Relaxed structures: BeCd3S4

In BeCd3S4, one S atom in 16 was replaced by As, Se or Sb. All runs used one cell of 32 atoms, in which the atoms and the lattice relaxed.

BeCd3S4 (P-43m), relaxed in HSE06:
{"group": "P-43m", "cell": {"a": 5.617}, "sites": [["Be", "1a", 0, 0, 0], ["Cd", "3c", 0, 0.5, 0.5], ["S", "4e", 0.2215, 0.2215, 0.7785]]}

As substituting for S in BeCd3S4 (P-43m), 1 in 16, relaxed in r2SCAN:
{"group": "R3m", "cell": {"a": 15.877, "c": 9.814}, "sites": [["As", "3a", 0, 0, 0.2145], ["Be", "3a", 0, 0, 0.9853], ["Be", "9b", 0.0004, 0.5002, 0.0012], ["Cd", "9b", 0.0839, 0.1679, 0.6639], ["Cd", "9b", 0.1652, 0.0826, 0.3396], ["Cd", "18c", 0.084, 0.4172, 0.6691], ["S", "9b", 0.0748, 0.1495, 0.9208], ["S", "9b", 0.1671, 0.3342, 0.5546], ["S", "9b", 0.1869, 0.0935, 0.5948], ["S", "18c", 0.0188, 0.2598, 0.2602]]}

As substituting for S in BeCd3S4 (P-43m), 1 in 16, relaxed in PBEsol:
{"group": "R3m", "cell": {"a": 15.738, "c": 9.729}, "sites": [["As", "3a", 0, 0, 0.2136], ["Be", "3a", 0, 0, 0.984], ["Be", "9b", 0.0005, 0.5003, 0.0013], ["Cd", "9b", 0.084, 0.168, 0.6639], ["Cd", "9b", 0.1651, 0.0825, 0.3397], ["Cd", "18c", 0.0839, 0.4171, 0.6692], ["S", "9b", 0.0749, 0.1497, 0.9208], ["S", "9b", 0.1672, 0.3343, 0.5548], ["S", "9b", 0.1868, 0.0934, 0.5949], ["S", "18c", 0.0186, 0.2596, 0.2602]]}

Se substituting for S in BeCd3S4 (P-43m), 1 in 16, relaxed in r2SCAN:
{"group": "R3m", "cell": {"a": 15.912, "c": 9.776}, "sites": [["Be", "3a", 0, 0, 0.9886], ["Be", "9b", 0.0001, 0.5, 0.0007], ["Cd", "9b", 0.0837, 0.1674, 0.6649], ["Cd", "9b", 0.1717, 0.0858, 0.3375], ["Cd", "18c", 0.0841, 0.4168, 0.6675], ["S", "9b", 0.0743, 0.1485, 0.9232], ["S", "9b", 0.1668, 0.3335, 0.5545], ["S", "9b", 0.1862, 0.0931, 0.5951], ["S", "18c", 0.0189, 0.2606, 0.2593], ["Se", "3a", 0, 0, 0.2227]]}

Se substituting for S in BeCd3S4 (P-43m), 1 in 16, relaxed in PBEsol:
{"group": "R3m", "cell": {"a": 15.775, "c": 9.692}, "sites": [["Be", "3a", 0, 0, 0.9885], ["Be", "9b", 0.0001, 0.5001, 0.0007], ["Cd", "9b", 0.0837, 0.1674, 0.665], ["Cd", "9b", 0.1718, 0.0859, 0.3375], ["Cd", "18c", 0.0841, 0.4168, 0.6675], ["S", "9b", 0.0744, 0.1487, 0.9232], ["S", "9b", 0.1668, 0.3336, 0.5546], ["S", "9b", 0.186, 0.093, 0.5951], ["S", "18c", 0.0189, 0.2606, 0.2593], ["Se", "3a", 0, 0, 0.2222]]}

Se substituting for S in BeCd3S4 (P-43m), 1 in 16, relaxed in HSE06:
{"group": "R3m", "cell": {"a": 15.917, "c": 9.777}, "sites": [["Be", "3a", 0, 0, 0.9886], ["Be", "9b", 0.0001, 0.5, 0.0007], ["Cd", "9b", 0.0837, 0.1674, 0.665], ["Cd", "9b", 0.1715, 0.0858, 0.3375], ["Cd", "18c", 0.0841, 0.4168, 0.6674], ["S", "9b", 0.0742, 0.1484, 0.9233], ["S", "9b", 0.1668, 0.3335, 0.5545], ["S", "9b", 0.1862, 0.0931, 0.595], ["S", "18c", 0.019, 0.2606, 0.2594], ["Se", "3a", 0, 0, 0.2224]]}

Sb substituting for S in BeCd3S4 (P-43m), 1 in 16, spin-polarized, relaxed in r2SCAN:
{"group": "R3m", "cell": {"a": 15.923, "c": 9.907}, "sites": [["Be", "3a", 0, 0, 0.9711], ["Be", "9b", 0.0005, 0.5002, 0.0021], ["Cd", "9b", 0.0845, 0.169, 0.6619], ["Cd", "9b", 0.1752, 0.0876, 0.347], ["Cd", "18c", 0.0852, 0.4174, 0.6694], ["S", "9b", 0.0753, 0.1506, 0.9165], ["S", "9b", 0.1672, 0.3343, 0.5536], ["S", "9b", 0.1876, 0.0938, 0.5993], ["S", "18c", 0.0187, 0.2614, 0.2592], ["Sb", "3a", 0, 0, 0.2164]]}

Sb substituting for S in BeCd3S4 (P-43m), 1 in 16, spin-polarized, relaxed in PBEsol:
{"group": "R3m", "cell": {"a": 15.778, "c": 9.822}, "sites": [["Be", "3a", 0, 0, 0.9698], ["Be", "9b", 0.0007, 0.5004, 0.0022], ["Cd", "9b", 0.0846, 0.1692, 0.662], ["Cd", "9b", 0.1746, 0.0873, 0.3471], ["Cd", "18c", 0.0851, 0.4174, 0.6696], ["S", "9b", 0.0754, 0.1509, 0.9165], ["S", "9b", 0.1673, 0.3346, 0.5537], ["S", "9b", 0.1874, 0.0937, 0.5993], ["S", "18c", 0.0186, 0.2612, 0.2593], ["Sb", "3a", 0, 0, 0.2146]]}
